Relaxed structures: Sc2BiSe

Films of Sc2BiSe with (11-20) faces were cut to different thicknesses. Each has the bulk's composition, and bare surfaces. Indices refer to the conventional cell of the ordered crystal (R3m). The in-plane lattice was held at the bulk's, and all atoms relaxed.

The (11-20) surface of Sc2BiSe (R3m), 3.9 Å film, relaxed in r2SCAN (VASP):
8
Lattice="7.3542 -0.033 0 -2.1103 6.5386 0 0 0 14.9458" pbc="T T F"
Bi 5.159 0.786 5.834
Se -0.394 5.864 6.605
Sc 5.941 3.402 7.032
Sc 1.915 4.852 7.378
Sc 2.97 1.582 7.568
Sc 6.996 0.132 7.914
Se 0.661 2.594 8.341
Bi 4.104 4.055 9.112

The (11-20) surface of Sc2BiSe (R3m), 3.9 Å film, relaxed in PBEsol (VASP):
8
Lattice="7.3153 0.0001 0 -2.0703 6.4146 0 0 0 14.9458" pbc="T T F"
Bi 5.124 0.781 5.834
Se -0.358 5.785 6.637
Sc 5.912 3.386 7.023
Sc 1.942 4.746 7.324
Sc 2.977 1.539 7.622
Sc 6.947 0.178 7.923
Se 0.678 2.577 8.309
Bi 4.089 3.988 9.112

The (11-20) surface of Sc2BiSe (R3m), 5.8 Å film, relaxed in r2SCAN (VASP):
12
Lattice="7.3542 -0.033 0 -2.1103 6.5386 0 0 0 16.8916" pbc="T T F"
Bi 5.349 0.575 6.062
Se -0.439 5.816 6.45
Sc 6.136 3.277 6.723
Sc 2.78 1.639 6.836
Sc 7.261 0.065 8.446
Se 0.702 2.71 8.446
Bi 3.928 3.893 8.446
Sc 1.485 5.62 8.446
Sc 2.78 1.639 10.056
Sc 6.136 3.277 10.169
Se -0.439 5.816 10.442
Bi 5.349 0.575 10.83

The (11-20) surface of Sc2BiSe (R3m), 5.8 Å film, relaxed in PBEsol (VASP):
12
Lattice="7.3153 0.0001 0 -2.0703 6.4146 0 0 0 16.8916" pbc="T T F"
Bi 5.302 0.548 6.148
Se -0.41 5.72 6.43
Sc 2.751 1.648 6.821
Sc 6.129 3.247 6.755
Sc -0.013 0.11 8.446
Se 0.745 2.697 8.446
Bi 3.919 3.856 8.446
Sc 1.452 5.483 8.446
Sc 2.751 1.648 10.07
Sc 6.129 3.247 10.137
Se -0.41 5.72 10.461
Bi 5.302 0.548 10.743

The (11-20) surface of Sc2BiSe (R3m), 7.8 Å film, relaxed in r2SCAN (VASP):
16
Lattice="7.3542 -0.033 0 -2.1103 6.5386 0 0 0 18.8374" pbc="T T F"
Bi 5.329 0.552 6.038
Se -0.389 5.791 6.429
Sc 6.156 3.26 6.712
Sc 2.836 1.629 6.931
Sc 7.282 0.064 8.263
Se 0.65 2.689 8.414
Bi 4.026 3.871 8.454
Sc 1.461 5.411 8.46
Bi 5.081 0.602 10.383
Sc 2.516 2.142 10.378
Se -0.405 5.959 10.424
Sc 6.227 3.333 10.574
Sc 1.781 4.899 11.906
Sc 7.211 -0.01 12.126
Se 0.666 2.521 12.408
Bi 4.274 3.821 12.8

The (11-20) surface of Sc2BiSe (R3m), 7.8 Å film, relaxed in PBEsol (VASP):
16
Lattice="7.3153 0.0001 0 -2.0703 6.4146 0 0 0 18.8374" pbc="T T F"
Bi 5.282 0.51 6.205
Se -0.373 5.705 6.413
Sc 6.118 3.235 6.788
Sc 2.799 1.657 6.948
Sc 0.028 0.094 8.339
Se 0.7 2.655 8.429
Sc 1.436 5.297 8.414
Bi 4.003 3.828 8.531
Bi 5.039 0.62 10.307
Sc 2.471 2.089 10.423
Se -0.335 5.862 10.409
Sc -1.007 3.301 10.498
Sc 1.764 4.864 11.89
Sc 7.154 0.028 12.05
Se 0.662 2.498 12.424
Bi 4.247 3.717 12.632
